Relaxed structures: RuSi

In RuSi, every Si atom was replaced by Al, Ti, Fe or Ge. Each began in the structure of RuSi, and the atoms and the lattice relaxed within its symmetry.

RuFe (Pm-3m), spin-polarized, relaxed in PBE (our DFT code):
{"group": "Pm-3m", "cell": {"a": 2.957}, "sites": [["Fe", "1b", 0.5, 0.5, 0.5], ["Ru", "1a", 0, 0, 0]]}

RuFe (Pm-3m), spin-polarized, relaxed in LDA (VASP):
{"group": "Pm-3m", "cell": {"a": 2.887}, "sites": [["Fe", "1b", 0.5, 0.5, 0.5], ["Ru", "1a", 0, 0, 0]]}

RuFe (Pm-3m), spin-polarized, relaxed in r2SCAN (our DFT code) (doubtful):
{"group": "Pm-3m", "cell": {"a": 2.973}, "sites": [["Fe", "1b", 0.5, 0.5, 0.5], ["Ru", "1a", 0, 0, 0]]}

RuAl (Pm-3m), held on the lattice of RuSi, relaxed in PBE (our DFT code):
{"group": "Pm-3m", "cell": {"a": 2.937}, "sites": [["Al", "1b", 0.5, 0.5, 0.5], ["Ru", "1a", 0, 0, 0]]}

RuAl (Pm-3m), held on the lattice of RuSi, relaxed in r2SCAN (our DFT code):
{"group": "Pm-3m", "cell": {"a": 2.912}, "sites": [["Al", "1b", 0.5, 0.5, 0.5], ["Ru", "1a", 0, 0, 0]]}
